Al3GaSi2O10 (Cm)

Al3GaSi2O10 was modelled from Al2SiO5 (Cmcm) by replacing 25% of the Al by Ga in an ordered pattern.

How was it computed?
Our DFT code relaxed the cell in r2SCAN, with our DFT code's soft PAW datasets, plane waves to 500 eV, Gaussian smearing of 0.02 eV. That geometry also served for G0W0@HSE06 (VASP).

Computing times, on virtual CPUs of a shared Intel Xeon server
Method | k-points | One run
r2SCAN (our DFT code) | 8×8×3 | 3.6 min on 2 CPUs
G0W0@HSE06 (VASP) | 3×3×1 | not given
evGW@r2SCAN (VASP) | 3×3×1 | not given
One run is the wall time to compute the 16-atom cell from scratch, at fixed geometry with those k-points, plus any analysis of its bands, orbitals and charges, which differs between methods.

The G0W0@HSE06 gap is rough, as its basis and k-mesh aren't fully converged.

Where are the atoms?
The crystal is monoclinic (Cm). Its primitive cell in fractional coordinates:
a, b, c = 4.978, 4.978, 9.153 Å; α, β, γ = 90.32°, 89.68°, 138.42°
O 0.6869 0.3131 0.5974
O 0.3225 0.6775 0.3911
O 0.3061 0.6939 0.0823
O 0.6835 0.3165 0.9096
O 0.9453 0.0547 0.6233
O 0.0704 0.9296 0.3895
O 0.2612 0.7388 0.7522
O 0.733 0.267 0.2386
O 0.9426 0.0574 0.8842
O 0.0489 0.9511 0.1223
Ga 0.8742 0.1258 0.4279
Al 0.1339 0.8661 0.5783
Al 0.8609 0.1391 0.0666
Al 0.1319 0.8681 0.9372
Si 0.8138 0.1862 0.7534
Si 0.185 0.815 0.2461

What is known of its stability?
At 0 K, r2SCAN finds no imaginary vibration at the zone centre. Its r2SCAN energy of mixing from Al2SiO5 and Ga2SiO5 in the Cmcm structure is +5 meV/atom.

What does the calculation predict?
Method | Band gap (eV) | Formation energy (eV/atom) | Volume per atom (Å³) | Mean static permittivity
r2SCAN | 5.54 | −2.896 | 9.41 | 12.5
G0W0@HSE06 | 8.01 | n/a | n/a | n/a

In r2SCAN the gap is indirect; the valence edge is mainly O p; the conduction edge is mainly Ga s and O s. evGW@r2SCAN tends to overestimate gaps. The self-consistent evGW@r2SCAN in the program VASP gives a band gap of 8.35 eV.